Ba2Sr2HfNbTi2O12 (P-4m2)

Ba2Sr2HfNbTi2O12 was modelled from BaSrHfZrO6 (F-43m) by rearranging the Zr and Hf atoms into a pattern of space group P4/nmm, then replacing Zr by Ti, then replacing 50% of the Hf by Nb in an ordered pattern.

PBEsol: plane-wave DFT, gave the structure
MACE-MPA-0: machine-learned potential, relaxed for itself

Computing times, on virtual CPUs of a shared Intel Xeon (Granite Rapids) server
Method | k-points | One run
PBEsol | 6×6×4 | 2.1 min on 1 CPU
r2SCAN | 6×6×4 | 2.9 min on 2 CPUs
MACE-MPA-0 | n/a | under 1 s on 1 CPU
One run is the wall time to compute the 20-atom cell from scratch, at fixed geometry with those k-points, plus any analysis of its bands, orbitals and charges, which differs between methods.

The density of states is a broadened average over interpolated bands, and can be 20% or more from the value at the Fermi level itself. The orbitals' densities at the program's own Fermi level add up to more than the PBEsol density of states. Two such values in three are over 10% too low, and some by half.

The crystal is tetragonal (P-4m2). Its primitive cell in POSCAR format:
Ba2Sr2HfNbTi2O12
1.0
-5.6855 0 0
0 -5.6855 0
0 0 8.0225
O Sr Ti Nb Ba Hf
12 2 2 1 2 1
Direct
0 0 0.7439
0.5 0.5 0.2518
0 0 0.2576
0.5 0.5 0.7497
0.2508 0.2508 0.5007
0.7452 0.7452 0.0007
0.7492 0.7492 0.5007
0.2548 0.2548 0.0007
0.2508 0.7492 0.5007
0.7452 0.2548 0.0007
0.7492 0.2508 0.5007
0.2548 0.7452 0.0007
0.5 0 0.2737
0 0.5 0.7277
0 0 0.5007
0.5 0.5 0.5007
0.5 0.5 0.0007
0.5 0 0.7401
0 0.5 0.2613
0 0 0.0007

Formation energy (eV/atom): PBEsol gives −3.202, MACE-MPA-0 gives −3.246
Volume per atom (Å³): PBEsol gives 12.97, MACE-MPA-0 gives 13.57
Density of states within 0.4 eV of E_F (states/eV per atom): PBEsol gives 0.17

It has no band gap in PBEsol, and the states at the Fermi level are mainly Ti d and Nb d.

At 0 K, MACE-MPA-0 finds it unstable, with imaginary vibration at the zone centre (down to 114i cm⁻¹).